Relaxed structures: MnSc2S2Se2

In MnSc2S2Se2, a fraction x of the Sc atoms was replaced by Al. Every composition used one cell of 7 atoms with 2 of these sites, and the atoms and the lattice relaxed.

MnSc2S2Se2 (P1), spin-polarized, relaxed in PBEsol (our DFT code):
7
Lattice="5.5256 0.0058 -0.0376 0.0017 5.5872 -0.0538 -2.7594 -2.7613 5.8251" pbc="T T T"
Mn 0.001 0.025 0.003
S 1.377 4.348 1.367
Se 4.086 1.377 1.478
Sc 0.107 2.901 2.86
Se -1.5 -1.247 4.29
S 1.462 1.51 4.327
Sc 0.014 0.194 5.771

MnSc2S2Se2 (P1), spin-polarized, relaxed in r2SCAN (our DFT code):
7
Lattice="5.6854 0.0037 -0.0306 -0.0004 5.7384 -0.0289 -2.8305 -2.8086 5.8657" pbc="T T T"
Mn 0.005 0.029 0.005
S 1.403 4.397 1.381
Se 4.239 1.48 1.482
Sc 0.094 2.992 2.901
Se -1.469 -1.273 4.339
S 1.441 1.607 4.406
Sc 0.017 0.213 5.828

MnSc2S2Se2 (P1), spin-polarized, relaxed in BEEF-vdW (VASP):
7
Lattice="5.7552 0.0037 -0.0326 -0.0004 5.7863 -0.0245 -2.867 -2.8274 5.9038" pbc="T T T"
Mn 0.004 0.018 0.002
S 1.412 4.427 1.384
Se 4.302 1.499 1.486
Sc 0.097 3.022 2.924
Se -1.481 -1.285 4.374
S 1.446 1.633 4.444
Sc 0.014 0.225 5.869

MnSc2S2Se2 (P1), spin-polarized, relaxed in LDA (CP2K):
7
Lattice="5.4429 0.0058 -0.0374 0.0017 5.5026 -0.0666 -2.7185 -2.7331 5.7371" pbc="T T T"
Mn -0.001 0.021 0.001
S 1.373 4.313 1.358
Se 3.998 1.335 1.469
Sc 0.112 2.848 2.806
Se -1.501 -1.222 4.207
S 1.467 1.446 4.228
Sc 0.014 0.183 5.678

MnScAlS2Se2 (P1), spin-polarized, relaxed in PBEsol (our DFT code):
7
Lattice="5.6721 0.0063 -0.0336 0.0024 5.6968 -0.0168 -2.8329 -2.7813 5.3241" pbc="T T T"
Mn 0.009 0.007 0.003
Se 4.291 1.484 1.417
S 1.346 4.344 1.372
Al 0.064 2.975 2.639
Se -1.449 -1.311 3.866
S 1.422 1.666 3.89
Sc 0.013 0.242 5.29

MnScAlS2Se2 (P1), spin-polarized, relaxed in r2SCAN (our DFT code):
7
Lattice="5.83 0.0049 -0.0299 0.001 5.8624 -0.0014 -2.9077 -2.8472 5.2974" pbc="T T T"
Mn 0.005 0.021 0.006
Se 4.443 1.6 1.41
S 1.358 4.403 1.356
Al 0.066 3.067 2.639
Se -1.415 -1.366 3.856
S 1.395 1.755 3.908
Sc 0.01 0.249 5.272

MnScAlS2Se2 (P1), spin-polarized, relaxed in BEEF-vdW (VASP):
7
Lattice="5.8632 0.0045 -0.0323 0.0007 5.8862 0.001 -2.9259 -2.8565 5.366" pbc="T T T"
Mn 0.005 0.016 0.001
Se 4.465 1.598 1.428
S 1.366 4.423 1.374
Al 0.072 3.081 2.674
Se -1.429 -1.363 3.905
S 1.402 1.762 3.961
Sc 0.008 0.258 5.345

MnScAlS2Se2 (P1), spin-polarized, relaxed in LDA (CP2K):
7
Lattice="5.5431 0.006 -0.0335 0.0022 5.5615 -0.0219 -2.7683 -2.7202 5.3443" pbc="T T T"
Mn 0.009 0.002 0.002
Se 4.167 1.423 1.432
S 1.335 4.27 1.395
Al 0.065 2.9 2.645
Se -1.441 -1.263 3.87
S 1.417 1.596 3.878
Sc 0.013 0.238 5.309

MnAl2S2Se2 (P1), spin-polarized, relaxed in PBEsol (our DFT code):
7
Lattice="5.4661 -0.0023 -0.0003 -0.0063 5.4987 -0.0035 -2.6912 -2.6667 5.2478" pbc="T T T"
Mn 0.01 0.005 0.007
S 1.437 4.176 1.346
Se 4.021 1.464 1.422
Al 0.08 2.876 2.62
Se -1.351 -1.119 3.816
S 1.355 1.498 3.897
Al 0.042 0.222 5.239

MnAl2S2Se2 (P1), spin-polarized, relaxed in r2SCAN (our DFT code):
7
Lattice="5.5731 -0.0029 0.0008 -0.007 5.605 0.0008 -2.7425 -2.714 5.2591" pbc="T T T"
Mn 0.005 0.013 0.008
S 1.446 4.194 1.337
Se 4.119 1.555 1.414
Al 0.081 2.931 2.63
Se -1.309 -1.158 3.839
S 1.323 1.546 3.924
Al 0.042 0.228 5.253

MnAl2S2Se2 (P1), spin-polarized, relaxed in BEEF-vdW (VASP):
7
Lattice="5.6145 -0.004 0.0025 -0.0081 5.6531 0.0069 -2.7607 -2.731 5.3014" pbc="T T T"
Mn 0.006 0.011 0.01
S 1.456 4.23 1.35
Se 4.147 1.561 1.435
Al 0.087 2.958 2.656
Se -1.325 -1.16 3.865
S 1.337 1.568 3.963
Al 0.044 0.239 5.298

MnAl2S2Se2 (P1), spin-polarized, relaxed in LDA (CP2K):
7
Lattice="5.3886 -0.0019 -0.0006 -0.0059 5.422 -0.004 -2.6535 -2.6303 5.212" pbc="T T T"
Mn 0.008 0.004 0.007
S 1.428 4.134 1.346
Se 3.953 1.429 1.42
Al 0.081 2.836 2.602
Se -1.347 -1.095 3.782
S 1.352 1.464 3.86
Al 0.04 0.219 5.203
